Computed properties of Zn2CdGa2GeO8 (Cm)

Zn2CdGa2GeO8 was built from Cd3Ga2GeO8 (Cm; itself made from InGaZnO4 by substitution) by replacing 66.7% of the Cd by Zn in an ordered pattern.

Method
VASP relaxed the cell in PBE, with PBE PAW potentials (O, Zn, Ga_d, Ge_d, Cd), a 520 eV cutoff, Gaussian smearing of 0.02 eV. That geometry also served for the hybrid PBE0@PBE (GPAW). A copy was also relaxed with the machine-learned potential SevenNet-0.

Computing times, on virtual CPUs of a shared server
Method | k-points | One run
PBE (VASP) | 7×4×7 | not given
mBJ (VASP) | 7×4×7 | not given
PBE0@PBE (GPAW) | 4×2×4 | 11 min on 8 CPUs
SevenNet-0 | n/a | under 1 s on 1 CPU
One run is the wall time to compute the 14-atom cell from scratch, at fixed geometry with those k-points, plus any analysis of its bands, orbitals and charges, which differs between methods.

Structure
The crystal is monoclinic (Cm). Its primitive cell in extended XYZ format, in Å:
14
Lattice="0 3.1992 0 -0.5552 0 5.777 8.8579 -1.5996 0.1498" pbc="T T T"
O 7.787 0 0.75
O 0.812 0 1.869
O 3.136 0 0.405
O 4.843 0 2.411
O 7.86 1.6 4.147
O 0.646 1.6 5.271
O 2.596 1.6 3.298
O 4.624 1.6 5.424
Ga 2.858 0 2.268
Ga 2.662 1.6 5.224
Ge 0.091 0 0.082
Zn 5.784 0 0.655
Zn 0.054 1.6 3.066
Cd 5.785 1.6 3.578

Cd has 4 O at 2.15 to 2.19 Å; Ga has 5 O at 1.87 to 2.08 Å; Ge has 6 O at 1.93 to 2.04 Å.

Properties
Band gap (eV): PBE gives 0.64, PBE0@PBE gives 2.98
Formation energy (eV/atom): PBE gives −1.479, SevenNet-0 gives −1.526
Volume per atom (Å³): PBE gives 11.71, SevenNet-0 gives 11.68
Bulk modulus (GPa): SevenNet-0 gives 148
Harmonic-mean electron mass (m_e): PBE gives 0.164

In PBE the gap is indirect; the valence edge is mainly O p.

Stability
At 0 K, SevenNet-0 finds no imaginary vibration in a supercell of 28 atoms. Its PBE energy of mixing from Cd3Ga2GeO8 and Zn3Ga2GeO8 in the Cm structure is +20 meV/atom.